MgTiIrPt (I-4m2)

The starting structure is a calculated one from the Alexandria database (agm005181265).

r2SCAN: meta-GGA DFT (our DFT code), gave the structure
PBEsol: plane-wave DFT (our DFT code), relaxed for itself

Computing times, on virtual CPUs of a shared AMD EPYC server
Method | k-points | One run
r2SCAN (our DFT code) | 13×13×13 | 96 s on 1 CPU
PBEsol (our DFT code) | 13×13×13 | 60 s on 1 CPU
OFR2 (VASP) | 13×13×13 | not given
r2SCAN+SOC (our DFT code) | 13×13×13 | 3.3 min on 1 CPU
HSE06 (our DFT code) | 11×11×11 | 58 s on 8 CPUs
HISS (our DFT code) | 11×11×11 | 50 s on 8 CPUs
RPA@r2SCAN (VASP) | n/a | not given
PBEsol+DMFT (w2dynamics) | 16×16×16 | not given
One run is the wall time to compute the 4-atom cell from scratch, at fixed geometry with those k-points, plus any analysis of its bands, orbitals and charges, which differs between methods. The RPA's time for a cell covers about twenty starts of its program, on the primitive cell and several k-meshes, which count as one run. DMFT's k-points and times are for primitive cells, which can have fewer atoms, and one run covers its bands and all the iterations of its loop.

The plasma energy is the unscreened one, from the bands' slopes on the Fermi surface, which was sampled on a fine grid of its own, and not on the k-mesh. It is not the plasmon's energy, which is shifted by transitions between bands. Among metals that have been measured, Drude fits to optical data mostly come within 10% of such values for simple and noble metals. They are up to about 40% lower for transition metals and their compounds, and lower still for strongly correlated ones. The mean over directions is a root mean square, and can be far from the value in any one direction: here the values in the basal plane and along c differ by a factor of up to 5.3. In so anisotropic a metal, the value for the direction that conducts least is rough, and can be off twofold or more. Spin-orbit coupling can matter with Ir and Pt: in tests on metals with 5d elements, it lowered the plasma energy by 5% typically and 17% at most. The resistivity is only the part that phonons cause in a perfect, ordered crystal, by the Boltzmann equation with harmonic phonons and no thermal expansion. In tests, half of 74 compounds measured 1.1 to 2 times r2SCAN's value, or 1.2 to 2.1 times PBEsol's, in part from their defects. A quarter measured more, carbides often several times as much, and a few about a third less than was computed. Spin-orbit coupling is left out, and can matter with Ir or Pt: in tests with Ta, W, Re, Ir and Pt, leaving it out put the resistivity 4 to 36% low. The mean over directions is the inverse of the mean conductivity, and is near a polycrystal's value.

The crystal is tetragonal (I-4m2). Its primitive cell in JSON:
{"lattice_angstrom": [[-2.0827, 2.0827, 3.4607], [2.0827, -2.0827, 3.4607], [2.0827, 2.0827, -3.4607]], "species": ["Mg", "Ti", "Ir", "Pt"], "fractional": [[0.0, 0.0, 0.0], [0.5, 0.5, 0.0], [0.25, 0.75, 0.5], [0.75, 0.25, 0.5]]}

At 0 K, r2SCAN finds no imaginary vibration in a supercell of 256 atoms. The RPA's numerical error is about 5 meV per atom in a crystal with a clear gap and 15 in one without, or at times three times that, so it doesn't resolve smaller differences. In RPA@r2SCAN (VASP), at the r2SCAN geometry, this crystal's formation energy from the elements is −0.820 eV/atom.

Property | r2SCAN | PBEsol
Formation energy (eV/atom) | −0.886 | −0.785
Volume per atom (Å³) | 15.01 | 14.81
Resistivity from phonons at 300 K (mean over directions), in μΩ cm | 11.3 | 10.3
Drude plasma energy (mean over directions), in eV | 4.72 | 4.63

It has no band gap in r2SCAN. It has none in HSE06 or HISS either. Dynamical mean-field theory (PBEsol+DMFT in w2dynamics; U = 3.7 eV and J = 0.57 eV on Ti d) describes the paramagnet at 600 K. Such results depend on U and J. The paramagnet is a Fermi liquid. It has a mass enhancement of 1.1 and no large unscreened d moment.